Magnetic moments of LuVO4 (I41/amd)

The starting structure is Materials Project mp-18993. With the Lu_3 pseudopotential, Lu's bonds to O and F come out up to about 1% shorter than in all-electron runs with the same functional, and volumes up to 4% smaller.

Method
VASP relaxed the atoms and the lattice in PBE+U, with PBE PAW potentials (O, V_pv, Lu_3), a 520 eV cutoff, Gaussian smearing of 0.05 eV, U = 3.25 eV on V d and 5×5×5 k-points along the computed cell's own vectors. r2SCAN was run once at that geometry, with no U, from the same starting spins. The spins are collinear and spin–orbit coupling is left out, so no moment has an orbital part. An atom's moment is the part within a sphere round it, so the atoms' moments needn't add up to the cell's.

Computing times, on virtual CPUs of a shared server
Method | k-points | Work | Runs | Total CPU time
PBE+U (VASP) | 5×5×5 | 1 cell of 12 atoms, relaxed | 4 | 2.2 h
r2SCAN (VASP) | 5×5×5 | 1 cell of 12 atoms, fixed geometry | 1 | 18 min
A total includes any relaxation, mostly from another method's geometry, and further runs for band edges, spin states, other properties or references, whose cells and meshes can differ.

The PBE+U formation energy is against the pure elements, each relaxed by the same method but with no U on V. It includes the fitted corrections of Wang et al. (2021) that the Materials Project uses: −0.687 eV for each O and −1.700 eV for each V. In a test on known compounds, such values lay typically 0.05 eV per atom from measured enthalpies, and over 0.18 in one case of ten. It doesn't show whether the crystal is stable against other compounds.

Structure
The crystal is tetragonal, I41/amd (No. 141, origin choice 1), with a = 7.064 Å, c = 6.278 Å. These and the sites are of the conventional cell, and the computed one has 12 atoms.

Element | Site | Position | Spin moment in PBE+U (μB) | Spin moment in r2SCAN (μB)
O | 16h | 0.3120, 0, 0.0715 | 0.00 | 0.00
V | 4b | 0, 0, 1/2 | 0.00 | 0.00
Lu | 4a | 0, 0, 0 | 0.00 | 0.00

Results
Property | Method and value
Net spin moment of the 12-atom cell | PBE+U gives 0.00 μB, r2SCAN gives 0.00 μB
Formation energy | PBE+U gives −3.214 eV/atom
Volume | PBE+U gives 13.05 Å³ per atom

In PBE+U the state given has no atom with a moment of 0.1 μB or more, and a gap at the computed k-points. Its spins started with sizes of 3 μB on V. The crystal was first relaxed from a start with parallel spins, and two other patterns of signs were then tried at that geometry. Both ended with much the same moments as the first. An order that wasn't tried may lie lower. The relaxation kept the symmetry of the atoms and their starting spins. Any distortions of under 0.02 Å were then averaged out.

Experiment
The measured lattice constant a is 7.0254 Å (quoted by Errandonea et al., 2018; the middle of 5 reports), while PBE+U gives 7.064 Å. The measured lattice constant c is 6.231 Å at 295 K (Levushkina, 2017; the middle of 5 reports), while PBE+U gives 6.278 Å.